Ta4CN3 (Pmm2)

Ta4CN3 was derived from W4CN3 (Pmm2; itself made from WN by substitution) by replacing W by Ta.

We optimised the atoms and lattice with plane-wave PBE in VASP, keeping the symmetry. For comparison we relaxed it with the machine-learned potential SevenNet-l3i5.

Computing times, on virtual CPUs of a shared server
Method | k-points | One run
PBE (VASP) | 12×6×7 | 3.1 min on 1 CPU
r2SCAN+rVV10 (VASP) | 12×6×7 | 2.2 min on 6 CPUs
SevenNet-l3i5 | n/a | 1 s on 1 CPU
One run is the wall time to compute the 8-atom cell from scratch, at fixed geometry with those k-points, plus any analysis of its bands, orbitals and charges, which differs between methods.

The density of states is a broadened average over interpolated bands, and can be 20% or more from the value at the Fermi level itself. The formation energy's elemental references include diamond-cubic C.

The crystal is orthorhombic, Pmm2 (No. 25), with a = 2.978 Å, b = 5.778 Å, c = 5.154 Å. Its sites are C 1c (1/2, 0, 0.834); N 1a (0, 0, 0.333), 1b (0, 1/2, 0.337), 1d (1/2, 1/2, 0.830); Ta 2g (0, 0.248, 0.999), 2h (1/2, 0.249, 0.501).

Formation energy (eV/atom): PBE gives −0.952, SevenNet-l3i5 gives −0.948
Volume per atom (Å³): PBE gives 11.09, SevenNet-l3i5 gives 11.06
Bulk modulus (GPa): SevenNet-l3i5 gives 362
Density of states at E_F (states/eV per atom): PBE gives 0.41

It has no band gap in PBE, and the states at the Fermi level are mainly Ta d.

At 0 K, SevenNet-l3i5 finds no imaginary vibration in a supercell of 32 atoms.